Relaxed structures: Ni4GeSi3

In Ni4GeSi3, one Ni atom in 16 (next to 1 Ge, 6 Ni and 6 Si) was replaced by Fe, Co or Ag. All runs used one cell of 32 atoms, in which the atoms and the lattice relaxed.

Fe substituting for Ni (next to 1 Ge, 6 Ni and 6 Si) in Ni4GeSi3 (R3), 1 in 16, relaxed in PBE:
{"group": "R3", "cell": {"a": 12.847, "c": 7.982}, "sites": [["Fe", "3a", 0, 0, 0.8536], ["Ge", "3a", 0, 0, 0.1538], ["Ge", "9b", 0.0028, 0.5023, 0.1512], ["Ni", "9b", 0.0101, 0.1278, 0.3883], ["Ni", "9b", 0.0101, 0.6304, 0.3843], ["Ni", "9b", 0.0345, 0.2177, 0.7171], ["Ni", "9b", 0.1662, 0.8321, 0.1787], ["Ni", "9b", 0.176, 0.4623, 0.719], ["Si", "9b", 0.0516, 0.855, 0.943], ["Si", "9b", 0.0547, 0.355, 0.9479], ["Si", "9b", 0.1308, 0.1114, 0.6218], ["Si", "9b", 0.147, 0.7, 0.9462]]}

Ag substituting for Ni (next to 1 Ge, 6 Ni and 6 Si) in Ni4GeSi3 (R3), 1 in 16, relaxed in PBE:
{"group": "R3", "cell": {"a": 12.945, "c": 8.165}, "sites": [["Ag", "3a", 0, 0, 0.8461], ["Ge", "3a", 0, 0, 0.1643], ["Ge", "9b", 0.1706, 0.8283, 0.4875], ["Ni", "9b", 0.0094, 0.628, 0.39], ["Ni", "9b", 0.0144, 0.1364, 0.3838], ["Ni", "9b", 0.0389, 0.2135, 0.7095], ["Ni", "9b", 0.1651, 0.3336, 0.1822], ["Ni", "9b", 0.1759, 0.4618, 0.7305], ["Si", "9b", 0.0494, 0.3515, 0.95], ["Si", "9b", 0.0647, 0.8506, 0.9505], ["Si", "9b", 0.1399, 0.1201, 0.5956], ["Si", "9b", 0.1459, 0.6976, 0.9502]]}
